Relaxed structures: WB4

One point defect at a time was put into strained WB4: B vacancy; W vacancy. The perfect cell has 40 atoms. Its lattice was held, and the atoms relaxed.

A neutral B vacancy in WB4 (Immm), under +1.5% of biaxial strain in the (001) plane, 40-atom cell, relaxed in PBEsol:
39
Lattice="0 5.026 -5.7541 0 5.026 5.7541 6.0036 5.026 0" pbc="T T T"
B 1.501 6.619 -4.88
B 4.523 8.582 -4.816
B 0.015 6.048 -3.817
B 2.987 6.048 -3.817
B 0.025 4.116 -3.716
B 3.01 9.157 -3.713
W 4.508 7.523 -2.882
W 1.501 7.551 -2.874
B 0.002 5.944 -2.027
B 3 5.943 -2.027
B 0.02 3.961 -1.907
B 3.005 9.03 -1.928
B 1.501 3.532 -0.856
B 1.501 6.55 -0.914
B 4.543 6.521 -0.938
B 1.5 8.49 -0.852
B 4.501 8.459 -0.856
B 4.462 11.547 -0.938
W 3.013 5.045 -0.001
W 5.993 5.02 -0.003
W 3.012 10.046 -0.003
W 5.992 10.071 -0.001
B 4.53 6.647 0.828
B 4.475 11.673 0.828
B 1.501 3.462 0.879
B 1.501 6.605 0.882
B 4.483 8.582 0.938
B 1.5 8.552 0.976
B 0.01 6.049 1.927
B 2.992 6.049 1.928
B 2.977 9.142 2.038
B 5.996 9.157 2.041
W 1.501 7.515 2.9
W 4.497 7.523 2.872
B 3.086 5.848 3.648
B 5.919 10.874 3.648
B 2.981 8.987 3.847
B 6 9.031 3.826
B 4.504 8.459 4.898

A neutral W vacancy in WB4 (Immm), under +1.5% of biaxial strain in the (001) plane, 40-atom cell, relaxed in PBEsol:
{"group": "Fmmm", "cell": {"a": 10.052, "b": 11.508, "c": 12.007}, "sites": [["B", "16o", 0.0921, 0.166, 0], ["B", "16o", 0.0963, 0.1736, 0.5], ["B", "32p", 0.0962, 0.172, 0.2503], ["B", "32p", 0.151, 0.0769, 0.1224], ["B", "32p", 0.1549, 0.0774, 0.3748], ["W", "4b", 0, 0, 0.5], ["W", "8i", 0, 0, 0.2548], ["W", "16j", 0.25, 0.25, 0.1229]]}
